Relaxed structures: CsLuS2

Superlattices of CsLuS2 and CsLuSe2 were built with (10-10) interfaces. Each has n planes of S and then n of Se, and n was varied. Each stands free: its atoms and lattice relaxed, so the two kinds of layer share one in-plane lattice. The two pure crystals are given unstrained, in the same structure.

CsLuS2 (R-3m), relaxed in BLYP (VASP):
{"group": "R-3m", "cell": {"a": 4.115, "c": 24.497}, "sites": [["Cs", "3a", 0, 0, 0], ["Lu", "3b", 0, 0, 0.5], ["S", "6c", 0, 0, 0.2256]]}

CsLuS2 (R-3m), relaxed in LAK (VASP):
{"group": "R-3m", "cell": {"a": 4.043, "c": 24.252}, "sites": [["Cs", "3a", 0, 0, 0], ["Lu", "3b", 0, 0, 0.5], ["S", "6c", 0, 0, 0.2258]]}

CsLuSeS (P2/m), 1 + 1 superlattice, relaxed in PBEsol (GPAW):
{"group": "P2/m", "cell": {"a": 6.984, "b": 4.035, "c": 8.419, "beta": 106.11}, "sites": [["Cs", "1a", 0, 0, 0], ["Cs", "1e", 0.5, 0.5, 0], ["Lu", "1f", 0, 0.5, 0.5], ["Lu", "1g", 0.5, 0, 0.5], ["S", "2n", 0.2742, 0.5, 0.3258], ["Se", "2m", 0.2294, 0, 0.6901]]}

CsLuSeS (P2/m), 1 + 1 superlattice, relaxed in BLYP (VASP):
{"group": "P2/m", "cell": {"a": 7.282, "b": 4.207, "c": 8.701, "beta": 106.24}, "sites": [["Cs", "1a", 0, 0, 0], ["Cs", "1e", 0.5, 0.5, 0], ["Lu", "1f", 0, 0.5, 0.5], ["Lu", "1g", 0.5, 0, 0.5], ["S", "2n", 0.2755, 0.5, 0.3308], ["Se", "2m", 0.228, 0, 0.6866]]}

CsLuSeS (P2/m), 1 + 1 superlattice, relaxed in LAK (VASP):
{"group": "P2/m", "cell": {"a": 7.144, "b": 4.137, "c": 8.626, "beta": 106.3}, "sites": [["Cs", "1a", 0, 0, 0], ["Cs", "1e", 0.5, 0.5, 0], ["Lu", "1f", 0, 0.5, 0.5], ["Lu", "1g", 0.5, 0, 0.5], ["S", "2n", 0.2747, 0.5, 0.3293], ["Se", "2m", 0.2288, 0, 0.6868]]}

CsLuSeS (P21/m), 2 + 2 superlattice, relaxed in PBEsol (GPAW):
{"group": "P2_1/m", "cell": {"a": 9.301, "b": 4.032, "c": 12.357, "beta": 101.07}, "sites": [["Cs", "2e", 0.135, 0.75, 0.1268], ["Cs", "2e", 0.385, 0.25, 0.3752], ["Lu", "2e", 0.1307, 0.75, 0.6271], ["Lu", "2e", 0.38, 0.25, 0.8772], ["S", "2e", 0.3275, 0.25, 0.6527], ["S", "2e", 0.4254, 0.25, 0.1009], ["Se", "2e", 0.086, 0.75, 0.3968], ["Se", "2e", 0.1659, 0.75, 0.8565]]}

CsLuSe2 (R-3m), relaxed in r2SCAN (VASP):
{"group": "R-3m", "cell": {"a": 4.166, "c": 25.04}, "sites": [["Cs", "3a", 0, 0, 0], ["Lu", "3b", 0, 0, 0.5], ["Se", "6c", 0, 0, 0.2275]]}

CsLuSe2 (R-3m), relaxed in PBEsol (GPAW):
{"group": "R-3m", "cell": {"a": 4.113, "c": 24.648}, "sites": [["Cs", "3a", 0, 0, 0], ["Lu", "3b", 0, 0, 0.5], ["Se", "6c", 0, 0, 0.2282]]}

CsLuSe2 (R-3m), relaxed in LAK (VASP):
{"group": "R-3m", "cell": {"a": 4.214, "c": 25.191}, "sites": [["Cs", "3a", 0, 0, 0], ["Lu", "3b", 0, 0, 0.5], ["Se", "6c", 0, 0, 0.2272]]}
